Crystal record: LiTaIrAl (F-43m)

The starting structure is a calculated one from the Open Quantum Materials Database.

Method
We optimised the atoms and lattice with plane-wave r2SCAN in VASP, keeping the symmetry. We then ran the hybrid HSE06 (VASP) on the result.

Computing times, on virtual CPUs of a shared Intel Xeon server
Method | k-points | One run
r2SCAN (VASP) | 9×9×9 | not given
SCAN (GPAW) | 9×9×9 | 58 s on 2 CPUs
MVS (VASP) | 9×9×9 | not given
HSE06 (VASP) | 4×4×4 | not given
RPA@r2SCAN (VASP) | n/a | not given
One run is the wall time to compute the 4-atom cell from scratch, at fixed geometry with those k-points, plus any analysis of its bands, orbitals and charges, which differs between methods. Semilocal runs correct the energies, forces and stresses of HSE06 (VASP) for a coarse k-mesh, and a single run's time leaves them out. The RPA's time for a cell covers about twenty starts of its program, on the primitive cell and several k-meshes, which count as one run.

Spin-orbit coupling is left out of the gap, though the crystal holds Ir. A mobility here is the drift mobility that phonons alone allow, with no impurities, defects or alloy disorder; a Hall mobility can be 0.6 to 2 times that. It is from the Boltzmann equation at the r2SCAN geometry, with bands fitted to a separate HSE06 run and spin–orbit coupling added. The phonons and couplings are PBEsol's, as the program for them takes no meta-GGA. The phonons are adjusted to match the speeds of sound and zone-centre vibrations of r2SCAN (VASP), and PBEsol's permittivity is lowered by a rule tuned to measured ones. In tests with r2SCAN the mobility was 0.7 to 1.2 times the highest measured one for the purest crystals (Si, Ge, GaAs and InP). Across 33 crystals this ratio was typically 1.3, as it was with PBEsol, and between 0.8 and 5 in four cases out of five. A change of under about 10% can be numerical. The HSE06 k-mesh is coarse, which can put its gap about 0.05 eV off.

Properties
Band gap (eV): r2SCAN gives 0.68, HSE06 gives 1.09
Formation energy (eV/atom): r2SCAN gives −0.775
Volume per atom (Å³): r2SCAN gives 14.40
Electron mobility at 300 K (mean over directions), in cm²/(V s): r2SCAN gives 353

In r2SCAN the gap is indirect; the valence edge is mainly Ir d and Ir p; the conduction edge is mainly Ta d. PBEsol+SOC in the program GPAW disagrees on the band gap, giving 0.17 eV.

Stability
At 0 K, r2SCAN finds no imaginary vibration at the zone centre. The RPA's numerical error is about 5 meV per atom in a crystal with a clear gap and 15 in one without, or at times three times that, so it doesn't resolve smaller differences. In RPA@r2SCAN (VASP), at the r2SCAN geometry, this crystal's formation energy from the elements is −0.699 eV/atom.

Structure
The crystal is cubic (F-43m). Its primitive cell in extended XYZ format, in Å:
4
Lattice="0 3.0651 3.0651 3.0651 0 3.0651 3.0651 3.0651 0" pbc="T T T"
Li 0 0 0
Al 1.533 1.533 1.533
Ta 4.598 4.598 4.598
Ir 3.065 3.065 3.065